Relaxed structures: MoReS4

Hydrostatic pressure was applied to MoReS4. The atoms and the lattice relaxed at each pressure.

MoReS4 (R3m), unstable to distortion according to a learned potential, relaxed in r2SCAN+D3(BJ) (VASP):
{"group": "R3m", "cell": {"a": 3.224, "c": 35.989}, "sites": [["Mo", "3a", 0, 0, 0.5], ["Re", "3a", 0, 0, 0.0003], ["S", "3a", 0, 0, 0.2925], ["S", "3a", 0, 0, 0.3746], ["S", "3a", 0, 0, 0.7907], ["S", "3a", 0, 0, 0.8759]]}

MoReS4 (R3m), unstable to distortion according to a learned potential, relaxed in optB88-vdW (CP2K):
{"group": "R3m", "cell": {"a": 3.249, "c": 36.409}, "sites": [["Mo", "3a", 0, 0, 0.5001], ["Re", "3a", 0, 0, 0.0002], ["S", "3a", 0, 0, 0.2923], ["S", "3a", 0, 0, 0.3747], ["S", "3a", 0, 0, 0.7904], ["S", "3a", 0, 0, 0.8763]]}

MoReS4 (R3m), at 1.5 GPa, relaxed in r2SCAN+D3(BJ) (VASP):
{"group": "R3m", "cell": {"a": 3.201, "c": 35.31}, "sites": [["Mo", "3a", 0, 0, 0.5001], ["Re", "3a", 0, 0, 0.0002], ["S", "3a", 0, 0, 0.2913], ["S", "3a", 0, 0, 0.3757], ["S", "3a", 0, 0, 0.7898], ["S", "3a", 0, 0, 0.877]]}

MoReS4 (R3m), at 1.5 GPa, relaxed in rev-vdW-DF2 (Quantum ESPRESSO):
{"group": "R3m", "cell": {"a": 3.152, "c": 35.826}, "sites": [["Mo", "3a", 0, 0, 0.4998], ["Re", "3a", 0, 0, 0.9998], ["S", "3a", 0, 0, 0.1225], ["S", "3a", 0, 0, 0.2104], ["S", "3a", 0, 0, 0.6231], ["S", "3a", 0, 0, 0.7105]]}

MoReS4 (R3m), at 1.5 GPa, relaxed in optB88-vdW (CP2K):
{"group": "R3m", "cell": {"a": 3.222, "c": 35.777}, "sites": [["Mo", "3a", 0, 0, 0.5001], ["Re", "3a", 0, 0, 0.0002], ["S", "3a", 0, 0, 0.291], ["S", "3a", 0, 0, 0.3759], ["S", "3a", 0, 0, 0.7895], ["S", "3a", 0, 0, 0.8773]]}

MoReS4 (R3m), at 3 GPa, relaxed in r2SCAN+D3(BJ) (VASP):
{"group": "R3m", "cell": {"a": 3.174, "c": 34.937}, "sites": [["Mo", "3a", 0, 0, 0.5001], ["Re", "3a", 0, 0, 0.0002], ["S", "3a", 0, 0, 0.2902], ["S", "3a", 0, 0, 0.3766], ["S", "3a", 0, 0, 0.7892], ["S", "3a", 0, 0, 0.8777]]}

MoReS4 (R3m), at 3 GPa, relaxed in rev-vdW-DF2 (Quantum ESPRESSO):
{"group": "R3m", "cell": {"a": 3.136, "c": 35.352}, "sites": [["Mo", "3a", 0, 0, 0.5002], ["Re", "3a", 0, 0, 0.0002], ["S", "3a", 0, 0, 0.2887], ["S", "3a", 0, 0, 0.3777], ["S", "3a", 0, 0, 0.789], ["S", "3a", 0, 0, 0.8781]]}

MoReS4 (R3m), at 3 GPa, relaxed in optB88-vdW (CP2K):
{"group": "R3m", "cell": {"a": 3.199, "c": 35.354}, "sites": [["Mo", "3a", 0, 0, 0.4999], ["Re", "3a", 0, 0, 0.9998], ["S", "3a", 0, 0, 0.122], ["S", "3a", 0, 0, 0.2111], ["S", "3a", 0, 0, 0.6232], ["S", "3a", 0, 0, 0.71]]}

MoReS4 (R3m), at 6 GPa, relaxed in r2SCAN+D3(BJ) (VASP):
{"group": "R3m", "cell": {"a": 3.133, "c": 34.407}, "sites": [["Mo", "3a", 0, 0, 0.4998], ["Re", "3a", 0, 0, 0.9997], ["S", "3a", 0, 0, 0.1213], ["S", "3a", 0, 0, 0.2117], ["S", "3a", 0, 0, 0.622], ["S", "3a", 0, 0, 0.7115]]}

MoReS4 (R3m), at 6 GPa, relaxed in rev-vdW-DF2 (Quantum ESPRESSO):
{"group": "R3m", "cell": {"a": 3.109, "c": 34.637}, "sites": [["Mo", "3a", 0, 0, 0.5002], ["Re", "3a", 0, 0, 0.0004], ["S", "3a", 0, 0, 0.2875], ["S", "3a", 0, 0, 0.3788], ["S", "3a", 0, 0, 0.788], ["S", "3a", 0, 0, 0.8791]]}

MoReS4 (R3m), at 6 GPa, relaxed in optB88-vdW (CP2K):
{"group": "R3m", "cell": {"a": 3.161, "c": 34.782}, "sites": [["Mo", "3a", 0, 0, 0.4998], ["Re", "3a", 0, 0, 0.9997], ["S", "3a", 0, 0, 0.121], ["S", "3a", 0, 0, 0.212], ["S", "3a", 0, 0, 0.622], ["S", "3a", 0, 0, 0.7115]]}
